AuSbO4 (I-4)

AuSbO4 was built from AuAsO4 (I-4) by replacing As by Sb.

HSE06: hybrid DFT (VASP), gave the structure
r2SCAN: meta-GGA DFT (VASP), relaxed for itself

Computing times, on virtual CPUs of a shared Intel Xeon server
Method | k-points | One run
HSE06 (VASP) | 5×5×5 | 9.9 min on 16 CPUs
r2SCAN (VASP) | 7×7×7 | 1.7 min on 1 CPU
mBEEF (VASP) | 7×7×7 | 1.8 min on 1 CPU
r2SCANh (VASP) | 4×4×4 | 6.5 min on 4 CPUs
HSE06+BSE (VASP) | 7×7×7 | 18 min on 16 CPUs
One run is the wall time to compute the 6-atom cell from scratch, at fixed geometry with those k-points, plus any analysis of its bands, orbitals and charges, which differs between methods. Semilocal runs correct the energies, forces and stresses of HSE06 (VASP) for a coarse k-mesh, and a single run's time leaves them out. The time of a method with +BSE in its name includes its semilocal bands and screening, but not the run whose gap it borrows.

Spin-orbit coupling is left out of the gap, though the crystal holds Sb. A mobility here is the drift mobility that phonons alone allow, with no impurities, defects or alloy disorder; a Hall mobility can be 0.6 to 2 times that. It is from the Boltzmann equation at its own method's geometry, with bands fitted to a separate HSE06 run and spin–orbit coupling added. The phonons and couplings are PBEsol's, as the program for them takes no meta-GGA. The phonons are adjusted to match the speeds of sound and zone-centre vibrations of that method, and PBEsol's permittivity is lowered by a rule tuned to measured ones. In tests with r2SCAN the mobility was 0.7 to 1.2 times the highest measured one for the purest crystals (Si, Ge, GaAs and InP). Across 33 crystals this ratio was typically 1.3, as it was with PBEsol, and between 0.8 and 5 in four cases out of five. A change of under about 10% can be numerical.

Property | HSE06 | r2SCAN
Band gap (eV) | 3.38 | 2.04
Formation energy (eV/atom) | −0.560 | −0.716
Volume per atom (Å³) | 15.64 | 15.20
Electron mobility at 300 K (mean over directions), in cm²/(V s) | n/a | 67.9

In HSE06 the gap is indirect; the conduction edge is mainly O p and Sb s. In VASP, PBEsol gives a formation energy of −0.666 eV/atom (while in Quantum ESPRESSO it gives −0.600 eV/atom). Excitons were added by the Bethe-Salpeter equation (HSE06+BSE, in VASP), on r2SCAN bands moved rigidly to the gap of HSE06. In tests, such excitons' binding energies lay 10 to 90% above those of published calculations. The ions are held still. In a polar crystal their screening weakens the real binding, at times severalfold if it is well under 1 eV. HSE06's gap is often 1 to 3 eV too narrow in a wide-gap crystal, and about 1 eV in a thin film, which puts the excitons too low by as much, and an index up to 15% too high. In HSE06+BSE, the lowest direct exciton's binding energy is 1.64 eV and the lowest bright exciton's energy is 3.03 eV. The binding energy counts from the smallest direct gap, and that exciton is dark or weak.

At 0 K, PBEsol in the program Quantum ESPRESSO finds almost no stiffness against one strain, though r2SCAN finds no imaginary vibration at the zone centre.

The crystal is tetragonal (I-4). Its primitive cell in POSCAR format:
AuSbO4
1.0
-3.1236 3.1236 2.4046
3.1236 -3.1236 2.4046
3.1236 3.1236 -2.4046
O Sb Au
4 1 1
Direct
0.1116 0.2842 0.4123
0.3007 0.8884 0.1726
0.872 0.6993 0.5877
0.7158 0.128 0.8274
0.75 0.25 0.5
0 0 0